Orthorhombic ZnHg3S3Te from first principles

ZnHg3S3Te was built from Hg4S3Te (Pmn21) by replacing 25% of the Hg by Cd in an ordered pattern, then replacing Cd by Zn.

How was it computed?
Structure relaxed by r2SCAN in our DFT code. Relaxed separately: the hybrid HSE06 (our DFT code) and PBEsol (our DFT code).

Computing times, on virtual CPUs of a shared AMD EPYC server
Method | k-points | One run
r2SCAN (our DFT code) | 3×4×4 | 63 s on 2 CPUs
PBEsol (our DFT code) | 3×4×4 | 74 s on 1 CPU
r2SCAN-L (VASP) | 3×4×4 | not given
r2SCAN+SOC (our DFT code) | 3×4×4 | 71 s on 6 CPUs
HSEsol (our DFT code) | 2×3×3 | 85 s on 2 CPUs
HSE06 (our DFT code) | 2×3×3 | 77 s on 2 CPUs
One run is the wall time to compute the 16-atom cell from scratch, at fixed geometry with those k-points, plus any analysis of its bands, orbitals and charges, which differs between methods. Semilocal runs correct the energies, forces and stresses of HSEsol (our DFT code) and HSE06 (our DFT code) for a coarse k-mesh, and a single run's time leaves them out.

Spin-orbit coupling is left out of the properties listed below, though the crystal holds Hg and Te. The formation energy's elemental references include the S8 molecule. The HSE06 k-mesh is coarse, which can put its gap about 0.05 eV off.

Where are the atoms?
The crystal is orthorhombic (Pmn21). Its primitive cell in extended XYZ format, in Å:
16
Lattice="8.3277 0 0 0 7.3588 0 0 0 6.8814" pbc="T T T"
S 0 1.347 6.007
S 4.164 6.012 2.566
S 2.177 4.947 6.266
S 1.987 2.412 2.825
S 6.151 4.947 6.266
S 6.341 2.412 2.825
Te 0 6.345 2.82
Te 4.164 1.014 6.261
Hg 0 6.289 0.026
Hg 4.164 1.07 3.467
Hg 1.986 2.543 0.247
Hg 2.177 4.816 3.688
Hg 6.341 2.543 0.247
Hg 6.15 4.816 3.688
Zn 0 1.503 3.675
Zn 4.164 5.856 0.235

What does the calculation predict?
Property | r2SCAN | HSE06 | PBEsol
Band gap (eV) | 0.25 | 0.80 | 0.00
Formation energy (eV/atom) | −0.362 | −0.388 | −0.295
Volume per atom (Å³) | 26.36 | 26.42 | 25.69
Bulk modulus (GPa) | n/a | n/a | 57
Harmonic-mean electron mass (m_e) | n/a | 0.075 | n/a
Harmonic-mean hole mass (m_e) | n/a | 0.22 | n/a

The r2SCAN gap is so narrow that the bands may be crossed or inverted.

What is known of its stability?
At 0 K, r2SCAN finds no imaginary vibration at the zone centre.